Crystal record: InSbSTe2 (Imm2)

This crystal was derived from BiSbSTe2 (Imm2; itself made from Sb2Te3 by substitution) by replacing Bi by In.

Structure relaxed by PBEsol in the program VASP. Also run on that structure: the hybrid HSE06 (VASP). Relaxed separately: the machine-learned potential SevenNet-l3i5 and r2SCAN (VASP).

Computing times, on virtual CPUs of a shared Intel Xeon server
Method | k-points | One run
PBEsol (VASP) | 8×8×8 | 3.2 min on 6 CPUs
OFR2 (VASP) | 8×8×8 | 3.3 min on 4 CPUs
r2SCAN (VASP) | 8×8×8 | 3.3 min on 16 CPUs
HSE06 (VASP) | 8×8×8 | 3.1 h on 16 CPUs
SevenNet-l3i5 | n/a | 1.4 s on 1 CPU
One run is the wall time to compute the 10-atom cell from scratch, at fixed geometry with those k-points, plus any analysis of its bands, orbitals and charges, which differs between methods. HSE06 (VASP) takes its exact exchange from every second k-point along each axis.

A machine-learned potential finds that this structure, once disturbed, distorts and gains at least 26 meV per atom. The formation energy's elemental references include the S8 molecule. HSE06 tends to make a metal's bands too wide and its moments too large, so a GGA is often nearer to measurement. The density of states is a broadened average over interpolated bands, and can be 20% or more from the value at the Fermi level itself.

data_InSbSTe2
_symmetry_space_group_name_H-M 'Imm2'
_symmetry_Int_Tables_number 44
_cell_length_a 4.147
_cell_length_b 6.05
_cell_length_c 21.898
_cell_angle_alpha 90
_cell_angle_beta 90
_cell_angle_gamma 90
loop_
_atom_site_label
_atom_site_fract_x
_atom_site_fract_y
_atom_site_fract_z
S1 0 0 0.2965
S2 0 0 0.6976
Sb1 0.5 0 0.3915
Sb2 0 0.5 0.29
Te1 0 0 0.8873
Te2 0 0 0.1161
Te3 0 0 0.4916
Te4 0.5 0 0.0034
In1 0 0.5 0.1146
In2 0.5 0 0.2115

Property | Method and value
Formation energy (eV/atom) | PBEsol gives −0.119, SevenNet-l3i5 gives −0.140, r2SCAN gives −0.131
Volume per atom (Å³) | PBEsol gives 27.47, SevenNet-l3i5 gives 29.01, r2SCAN gives 29.73
Density of states at E_F (states/eV per atom) | PBEsol gives 0.49, HSE06 gives 0.37, r2SCAN gives 0.34

It has no band gap in PBEsol, and the states at the Fermi level are mainly Te p and Sb p. It has none in HSE06 either.

At 0 K, SevenNet-l3i5 finds it unstable, with imaginary vibration at the zone centre (down to 107i cm⁻¹).